Relaxed structures: CaTlScN2

In CaTlScN2, every Tl atom was replaced by Ga or Ag. Each began in the structure of CaTlScN2, and the atoms and the lattice relaxed within its symmetry.

CaAgScN2 (R3m), held on the lattice of CaTlScN2, relaxed in PBEsol (VASP):
{"group": "R3m", "cell": {"a": 3.403, "c": 23.323}, "sites": [["Ag", "3a", 0, 0, 0.7796], ["Ca", "3a", 0, 0, 0.0114], ["N", "3a", 0, 0, 0.3959], ["N", "3a", 0, 0, 0.589], ["Sc", "3a", 0, 0, 0.2241]]}
